Relaxed structures: CdZn3S3Se

One point defect at a time was put into CdZn3S3Se: S vacancy (site 2 of 3); Zn vacancy (site 3 of 3). The perfect cell has 32 atoms. Its lattice was held, and the atoms relaxed.

CdZn3S3Se (Pmm2), relaxed in r2SCAN+D3(BJ)-ATM:
{"group": "Pmm2", "cell": {"a": 3.916, "b": 3.917, "c": 11.192}, "sites": [["Cd", "1b", 0, 0.5, 0.9966], ["S", "1a", 0, 0, 0.138], ["S", "1a", 0, 0, 0.6253], ["S", "1d", 0.5, 0.5, 0.8553], ["Se", "1d", 0.5, 0.5, 0.3814], ["Zn", "1b", 0, 0.5, 0.5099], ["Zn", "1c", 0.5, 0, 0.2528], ["Zn", "1c", 0.5, 0, 0.7408]]}

A neutral S vacancy (site 2 of 3) in CdZn3S3Se (Pmm2), 32-atom cell, relaxed in r2SCAN:
{"group": "Fmm2", "cell": {"a": 7.862, "b": 15.723, "c": 22.472}, "sites": [["Cd", "8c", 0, 0.0889, 0.6405], ["Cd", "8c", 0, 0.1356, 0.1216], ["S", "4a", 0, 0, 0.1897], ["S", "8c", 0, 0.2387, 0.6931], ["S", "16e", 0.2381, 0.1245, 0.5582], ["S", "16e", 0.2499, 0.1249, 0.8095], ["Se", "4a", 0, 0, 0.4339], ["Se", "4a", 0, 0, 0.9344], ["Se", "8c", 0, 0.2487, 0.9339], ["Zn", "8b", 0.25, 0.25, 0.0012], ["Zn", "8b", 0.25, 0.25, 0.2493], ["Zn", "8c", 0, 0.1238, 0.8696], ["Zn", "8c", 0, 0.1254, 0.3706], ["Zn", "8d", 0.2203, 0, 0.2565], ["Zn", "8d", 0.2495, 0, 0.0008]]}

A neutral S vacancy (site 2 of 3) in CdZn3S3Se (Pmm2), 32-atom cell, relaxed in PBEsol:
{"group": "Fmm2", "cell": {"a": 7.812, "b": 15.629, "c": 22.295}, "sites": [["Cd", "8c", 0, 0.0894, 0.641], ["Cd", "8c", 0, 0.1352, 0.1217], ["S", "4a", 0, 0, 0.189], ["S", "8c", 0, 0.2386, 0.6929], ["S", "16e", 0.237, 0.1243, 0.5589], ["S", "16e", 0.2496, 0.1248, 0.8092], ["Se", "4a", 0, 0, 0.4342], ["Se", "4a", 0, 0, 0.9347], ["Se", "8c", 0, 0.2488, 0.9341], ["Zn", "8b", 0.25, 0.25, 0.0017], ["Zn", "8b", 0.25, 0.25, 0.2494], ["Zn", "8c", 0, 0.1239, 0.8694], ["Zn", "8c", 0, 0.125, 0.3701], ["Zn", "8d", 0.2248, 0, 0.2548], ["Zn", "8d", 0.2494, 0, 0.0011]]}

A neutral S vacancy (site 2 of 3) in CdZn3S3Se (Pmm2), 32-atom cell, relaxed in r2SCAN+D3(BJ)-ATM:
{"group": "Fmm2", "cell": {"a": 7.833, "b": 15.664, "c": 22.385}, "sites": [["Cd", "8c", 0, 0.089, 0.6415], ["Cd", "8c", 0, 0.1355, 0.1214], ["S", "4a", 0, 0, 0.1893], ["S", "8c", 0, 0.2388, 0.6932], ["S", "16e", 0.2368, 0.1245, 0.5585], ["S", "16e", 0.2496, 0.1247, 0.8093], ["Se", "4a", 0, 0, 0.4339], ["Se", "4a", 0, 0, 0.9347], ["Se", "8c", 0, 0.2487, 0.9339], ["Zn", "8b", 0.25, 0.25, 0.0013], ["Zn", "8b", 0.25, 0.25, 0.2495], ["Zn", "8c", 0, 0.1237, 0.8696], ["Zn", "8c", 0, 0.1252, 0.3703], ["Zn", "8d", 0.2237, 0, 0.2552], ["Zn", "8d", 0.2498, 0, 0.0009]]}

A neutral Zn vacancy (site 3 of 3) in CdZn3S3Se (Pmm2), 32-atom cell, spin-polarized, relaxed in r2SCAN:
{"group": "Fmm2", "cell": {"a": 7.862, "b": 15.723, "c": 22.472}, "sites": [["Cd", "16e", 0.2496, 0.1215, 0.3787], ["S", "8b", 0.25, 0.25, 0.4465], ["S", "8c", 0, 0.1241, 0.5625], ["S", "8c", 0, 0.1247, 0.8064], ["S", "8c", 0, 0.1251, 0.3059], ["S", "8c", 0, 0.1292, 0.0627], ["S", "8d", 0.249, 0, 0.9495], ["Se", "8b", 0.25, 0.25, 0.1842], ["Se", "8d", 0.2499, 0, 0.6838], ["Zn", "4a", 0, 0, 0.2487], ["Zn", "4a", 0, 0, 0.5017], ["Zn", "4a", 0, 0, 0.7488], ["Zn", "8c", 0, 0.2493, 0.7493], ["Zn", "8c", 0, 0.2497, 0.5045], ["Zn", "16e", 0.2468, 0.1246, 0.1179]]}

A neutral Zn vacancy (site 3 of 3) in CdZn3S3Se (Pmm2), 32-atom cell, spin-polarized, relaxed in PBEsol (doubtful):
{"group": "Fmm2", "cell": {"a": 7.812, "b": 15.629, "c": 22.295}, "sites": [["Cd", "16e", 0.2494, 0.1205, 0.3793], ["S", "8b", 0.25, 0.25, 0.4463], ["S", "8c", 0, 0.1239, 0.5623], ["S", "8c", 0, 0.1247, 0.8068], ["S", "8c", 0, 0.1248, 0.3065], ["S", "8c", 0, 0.1264, 0.0608], ["S", "8d", 0.2439, 0, 0.9503], ["Se", "8b", 0.25, 0.25, 0.1843], ["Se", "8d", 0.2499, 0, 0.6836], ["Zn", "4a", 0, 0, 0.2491], ["Zn", "4a", 0, 0, 0.5003], ["Zn", "4a", 0, 0, 0.7493], ["Zn", "8c", 0, 0.2496, 0.7497], ["Zn", "8c", 0, 0.2497, 0.0049], ["Zn", "16e", 0.2446, 0.1252, 0.1172]]}

A neutral Zn vacancy (site 3 of 3) in CdZn3S3Se (Pmm2), 32-atom cell, spin-polarized, relaxed in r2SCAN+D3(BJ)-ATM:
{"group": "Fmm2", "cell": {"a": 7.833, "b": 15.664, "c": 22.385}, "sites": [["Cd", "16e", 0.2499, 0.1209, 0.3789], ["S", "8b", 0.25, 0.25, 0.4465], ["S", "8c", 0, 0.1243, 0.5624], ["S", "8c", 0, 0.1247, 0.8064], ["S", "8c", 0, 0.125, 0.3061], ["S", "8c", 0, 0.1278, 0.0619], ["S", "8d", 0.2462, 0, 0.9504], ["Se", "8b", 0.25, 0.25, 0.1839], ["Se", "8d", 0.25, 0, 0.1838], ["Zn", "4a", 0, 0, 0.2488], ["Zn", "4a", 0, 0, 0.5014], ["Zn", "4a", 0, 0, 0.7488], ["Zn", "8c", 0, 0.2495, 0.7492], ["Zn", "8c", 0, 0.2499, 0.0045], ["Zn", "16e", 0.2464, 0.1245, 0.1176]]}
